Relaxed structures: Mg4ZnS5

Films of Mg4ZnS5 with (100) faces were cut to different thicknesses. Each has the bulk's composition, and bare surfaces. Indices refer to the conventional cell of the ordered crystal (C2/m). On the cubic axes of the simpler crystal in which Mg and Zn aren't told apart, (100) is of the type {211}. The in-plane lattice was held at the bulk's, and all atoms relaxed.

The (100) surface of Mg4ZnS5 (C2/m), 5.3 Å film, relaxed in PBE (VASP):
10
Lattice="9.0064 0 0 0 3.6785 0 0 0 17.2601" pbc="T T F"
S 1.11 1.839 6.547
Mg 8.751 0 6.555
S 4.44 0 7.02
Mg 5.534 1.839 8.222
Zn 2.995 0 8.63
S 7.498 0 8.63
Mg 0.455 1.839 9.038
S 1.549 0 10.24
Mg 6.244 0 10.705
S 4.879 1.839 10.713

The (100) surface of Mg4ZnS5 (C2/m), 10.6 Å film, relaxed in PBE (VASP):
20
Lattice="9.0064 0 0 0 3.6785 0 0 0 22.5706" pbc="T T F"
S 4.905 0 6.256
Mg 0.448 0 7.074
Mg 5.941 1.839 7.461
S 1.771 1.839 7.562
Zn 3.622 0 8.117
S 7.589 0 8.492
S 4.514 1.839 9.657
Mg 0.106 1.839 9.764
Mg 6.007 0 10.823
S 1.489 0 10.869
Mg 2.977 1.839 11.748
S 7.495 1.839 11.702
Mg 8.878 0 12.807
S 4.47 0 12.914
S 1.394 1.839 14.079
Zn 5.361 1.839 14.454
S 7.213 0 15.008
Mg 3.042 0 15.109
Mg 8.536 1.839 15.497
S 4.079 1.839 16.315

The (100) surface of Mg4ZnS5 (C2/m), 15.9 Å film, relaxed in PBE (VASP):
30
Lattice="9.0064 0 0 0 3.6785 0 0 0 27.8811" pbc="T T F"
S 4.911 0 6.273
Mg 0.404 0 7.088
S 1.748 1.839 7.494
Mg 5.915 1.839 7.493
Zn 3.591 0 8.117
S 7.577 0 8.558
S 4.491 1.839 9.657
Mg 0.124 1.839 9.771
S 1.491 0 10.801
Mg 5.991 0 10.797
Mg 2.971 1.839 11.793
S 7.468 1.839 11.793
Mg 0.008 0 12.868
S 4.522 0 12.909
S 1.486 1.839 13.941
Zn 5.989 1.839 13.941
Mg 2.963 0 15.013
S 7.456 0 14.972
Mg 0.001 1.839 16.088
S 4.511 1.839 16.088
S 1.481 0 17.08
Mg 5.987 0 17.084
Mg 2.848 1.839 18.11
S 7.487 1.839 18.224
S 4.402 0 19.323
Zn 8.387 0 19.764
S 1.224 1.839 20.387
Mg 6.064 1.839 20.388
Mg 2.568 0 20.793
S 7.067 0 21.608

The (100) surface of Mg4ZnS5 (C2/m), 21.2 Å film, relaxed in PBE (VASP):
40
Lattice="9.0064 0 0 0 3.6785 0 0 0 33.1916" pbc="T T F"
S 4.915 0 6.261
Mg 0.404 0 7.092
S 1.746 1.839 7.503
Mg 5.915 1.839 7.483
Zn 3.6 0 8.11
S 7.573 0 8.557
S 4.486 1.839 9.643
Mg 0.119 1.839 9.779
S 1.48 0 10.821
Mg 5.992 0 10.788
Mg 2.972 1.839 11.791
S 7.462 1.839 11.795
S 4.515 0 12.878
Mg 9.001 0 12.879
Zn 5.975 1.839 13.946
S 1.487 1.839 13.972
Mg 2.99 0 14.997
S 7.452 0 14.97
S 4.502 1.839 16.034
Mg 8.986 1.839 16.074
Mg 5.987 0 17.117
S 1.465 0 17.158
Mg 2.976 1.839 18.194
S 7.521 1.839 18.222
S 4.48 0 19.219
Zn 8.998 0 19.245
S 1.452 1.839 20.313
Mg 5.972 1.839 20.313
Mg 2.994 0 21.401
S 7.511 0 21.396
S 4.487 1.839 22.371
Mg 8.981 1.839 22.403
Mg 5.848 0 23.413
S 1.48 0 23.549
S 7.4 1.839 24.634
Zn 2.366 1.839 25.082
Mg 0.051 0 25.708
S 4.221 0 25.688
Mg 5.563 1.839 26.099
S 1.052 1.839 26.931
